Relaxed structures: LiAgS

In LiAgS, a fraction x of the Ag atoms was replaced by Au. Every composition used one cell of 12 atoms with 4 of these sites, and the atoms and the lattice relaxed.

LiAgS (Cmme), relaxed in r2SCAN:
{"group": "Cmme", "cell": {"a": 5.963, "b": 6.315, "c": 6.065}, "sites": [["Ag", "4f", 0.25, 0.25, 0.5], ["Li", "4a", 0.25, 0, 0], ["S", "4g", 0, 0.25, 0.1907]]}

LiAgS (Cmme), relaxed in r2SCAN+D3(BJ)-ATM:
{"group": "Cmme", "cell": {"a": 5.932, "b": 6.228, "c": 6.043}, "sites": [["Ag", "4f", 0.25, 0.25, 0.5], ["Li", "4a", 0.25, 0, 0], ["S", "4g", 0, 0.25, 0.1898]]}

Li4Ag3AuS4 (C2/m), relaxed in PBEsol:
{"group": "C2/m", "cell": {"a": 12.939, "b": 6.436, "c": 5.94, "beta": 116.01}, "sites": [["Ag", "2b", 0, 0.5, 0], ["Ag", "2c", 0, 0, 0.5], ["Ag", "2d", 0, 0.5, 0.5], ["Au", "2a", 0, 0, 0], ["Li", "8j", 0.2496, 0.2445, 0.2522], ["S", "4i", 0.1559, 0, 0.9059], ["S", "4i", 0.1578, 0.5, 0.4041]]}

Li2AgAuS2 (C2/m), relaxed in r2SCAN:
{"group": "C2/m", "cell": {"a": 5.973, "b": 6.502, "c": 5.896, "beta": 92.84}, "sites": [["Ag", "2c", 0, 0, 0.5], ["Au", "2d", 0, 0.5, 0.5], ["Li", "4g", 0, 0.26, 0], ["S", "4i", 0.2482, 0, 0.186]]}

Li2AgAuS2 (C2/m), relaxed in PBEsol:
{"group": "C2/m", "cell": {"a": 5.957, "b": 6.527, "c": 5.72, "beta": 92.59}, "sites": [["Ag", "2c", 0, 0, 0.5], ["Au", "2d", 0, 0.5, 0.5], ["Li", "4g", 0, 0.2609, 0], ["S", "4i", 0.2454, 0, 0.183]]}

Li2AgAuS2 (C2/m), relaxed in r2SCAN+D3(BJ)-ATM:
{"group": "C2/m", "cell": {"a": 5.945, "b": 6.414, "c": 5.871, "beta": 92.84}, "sites": [["Ag", "2c", 0, 0, 0.5], ["Au", "2d", 0, 0.5, 0.5], ["Li", "4g", 0, 0.2601, 0], ["S", "4i", 0.248, 0, 0.1848]]}

LiAuS (Cmme), relaxed in r2SCAN:
{"group": "Cmme", "cell": {"a": 6.189, "b": 6.86, "c": 5.417}, "sites": [["Au", "4f", 0.25, 0.25, 0.5], ["Li", "4a", 0.25, 0, 0], ["S", "4g", 0, 0.25, 0.1785]]}

LiAuS (Cmme), relaxed in PBEsol:
{"group": "Cmme", "cell": {"a": 6.168, "b": 6.851, "c": 5.274}, "sites": [["Au", "4f", 0.25, 0.25, 0.5], ["Li", "4a", 0.25, 0, 0], ["S", "4g", 0, 0.25, 0.1733]]}
